Trigonal LiGaAsI from first principles

The starting structure is that of GeTe (R3m), with Te replaced by equal parts of As and I and Ge replaced by equal parts of Li and Ga in one ordered arrangement.

Structure relaxed by PBE in the program GPAW. Also run on that structure: the hybrid HSE06@PBE (GPAW) and r2SCAN (GPAW). Relaxed separately: the machine-learned potential MACE-MPA-0.

Computing times, on virtual CPUs of a shared server
Method | k-points | One run
PBE (GPAW) | 8×8×8 | 72 s on 2 CPUs
r2SCAN (GPAW) | 8×8×8 | 2.2 min on 2 CPUs
HSE06@PBE (GPAW) | 5×5×5 | 86 s on 2 CPUs
MACE-MPA-0 | n/a | under 1 s on 1 CPU
One run is the wall time to compute the 4-atom cell from scratch, at fixed geometry with those k-points, plus any analysis of its bands, orbitals and charges, which differs between methods.

Spin-orbit coupling is left out of the properties listed below, though the crystal holds I. The formation energy's elemental references include the I2 molecule.

Band gap (eV): PBE gives 0.71, HSE06@PBE gives 1.24, r2SCAN gives 1.06
Formation energy (eV/atom): PBE gives −0.684, MACE-MPA-0 gives −0.673
Volume per atom (Å³): PBE gives 27.92, MACE-MPA-0 gives 27.63
Bulk modulus (GPa): PBE gives 32, MACE-MPA-0 gives 31
Harmonic-mean electron mass (m_e): PBE gives 0.072, r2SCAN gives 0.089
Shear modulus (GPa): PBE gives 16, MACE-MPA-0 gives 15
Highest TO phonon at Γ (cm⁻¹): PBE gives 359, MACE-MPA-0 gives 377

In PBE the gap is direct; the valence edge is mainly As p and Ga p; the conduction edge is mainly Ga s and As s.

At 0 K, PBE finds no imaginary vibration at the zone centre.

{"space_group": "R3m (No. 160, hexagonal axes)", "abc_angstrom": [4.148, 4.148, 22.483], "angles": [90, 90, 120], "sites": [["Li", "3a", 0, 0, 0.3601], ["Ga", "3a", 0, 0, 0.841], ["As", "3a", 0, 0, 0.476], ["I", "3a", 0, 0, 0.97]]}

Li has 1 As at 2.61 and 3 I at 2.71 Å; Ga has 3 As at 2.50 and 1 I at 2.90 Å.